Relaxed structures: Al8P6AsSb

One point defect at a time was put into Al8P6AsSb: Al vacancy (next to 4 P); As-on-P antisite (site 3 of 3). The perfect cell has 32 atoms. Its lattice was held, and the atoms relaxed.

Al8P6AsSb (Amm2), relaxed in PBEsol (our DFT code):
{"group": "Amm2", "cell": {"a": 7.896, "b": 7.891, "c": 11.147}, "sites": [["Al", "4c", 0.2359, 0, 0.5102], ["Al", "4c", 0.2493, 0, 0.999], ["Al", "4d", 0, 0.2463, 0.75], ["Al", "4e", 0.5, 0.2336, 0.7408], ["As", "2a", 0, 0, 0.3738], ["P", "2a", 0, 0, 0.8752], ["P", "2b", 0.5, 0, 0.8752], ["P", "8f", 0.2457, 0.2487, 0.1252], ["Sb", "2b", 0.5, 0, 0.375]]}

A neutral Al vacancy (next to 4 P) in Al8P6AsSb (Amm2), 32-atom cell, relaxed in PBEsol (our DFT code):
31
Lattice="0 -7.8915 0 7.8962 3.9457 5.5734 -7.8962 3.9457 5.5734" pbc="T T T"
P -1.951 -5.928 1.41
P 1.958 -5.933 1.395
P -1.951 -1.963 1.41
P 1.958 -1.958 1.395
Al 0 -5.825 2.814
Al 0 -2.066 2.814
Sb -3.936 0 4.143
As -0.024 0 4.132
Sb 3.932 0 4.144
P -0.036 -3.946 4.221
P 3.952 -3.946 4.204
P -3.853 -3.946 4.258
Al -5.866 -3.946 5.52
Al 1.925 -3.946 5.536
Al 5.934 3.946 5.574
Al -6.043 0 5.711
Al 1.839 0 5.715
Al 6.038 0 5.705
Al -1.852 0 5.765
P -1.938 -2.033 6.912
P -1.938 2.033 6.912
P 1.923 -1.992 6.976
P 1.923 1.992 6.976
Al -3.894 -1.802 8.208
Al -3.894 1.802 8.208
Al -0.053 -1.903 8.336
Al 3.929 -1.75 8.282
Al 3.929 1.75 8.282
Al -0.053 1.903 8.336
As -0.002 3.946 9.704
P 0.01 0 9.785

A neutral As-on-P antisite (site 3 of 3) in Al8P6AsSb (Amm2), 32-atom cell, relaxed in PBEsol (our DFT code):
{"group": "Imm2", "cell": {"a": 7.891, "b": 15.792, "c": 11.147}, "sites": [["Al", "4c", 0.2336, 0.5, 0.741], ["Al", "4c", 0.2388, 0, 0.7371], ["Al", "4d", 0, 0.1282, 0.003], ["Al", "4d", 0, 0.1321, 0.5099], ["Al", "4d", 0, 0.3678, 0.5103], ["Al", "4d", 0, 0.3744, 0.9974], ["Al", "8e", 0.246, 0.2493, 0.7505], ["As", "2a", 0, 0, 0.8758], ["As", "4d", 0, 0.2501, 0.3738], ["P", "2b", 0, 0.5, 0.8749], ["P", "4d", 0, 0.2499, 0.8752], ["P", "8e", 0.2476, 0.3723, 0.1237], ["P", "8e", 0.25, 0.1277, 0.1267], ["Sb", "2a", 0, 0, 0.3749], ["Sb", "2b", 0, 0.5, 0.3754]]}

A neutral As-on-P antisite (site 3 of 3) in Al8P6AsSb (Amm2), 32-atom cell, relaxed in r2SCAN (VASP):
{"group": "Imm2", "cell": {"a": 7.9, "b": 15.798, "c": 11.165}, "sites": [["Al", "4c", 0.2335, 0.5, 0.741], ["Al", "4c", 0.2386, 0, 0.7372], ["Al", "4d", 0, 0.1282, 0.0028], ["Al", "4d", 0, 0.1322, 0.5098], ["Al", "4d", 0, 0.3677, 0.5103], ["Al", "4d", 0, 0.3744, 0.9976], ["Al", "8e", 0.2462, 0.2494, 0.7506], ["As", "2a", 0, 0, 0.8756], ["As", "4d", 0, 0.2502, 0.374], ["P", "2b", 0, 0.5, 0.8747], ["P", "4d", 0, 0.25, 0.8751], ["P", "8e", 0.2481, 0.3724, 0.1237], ["P", "8e", 0.2498, 0.3723, 0.6266], ["Sb", "2a", 0, 0, 0.3749], ["Sb", "2b", 0, 0.5, 0.3753]]}
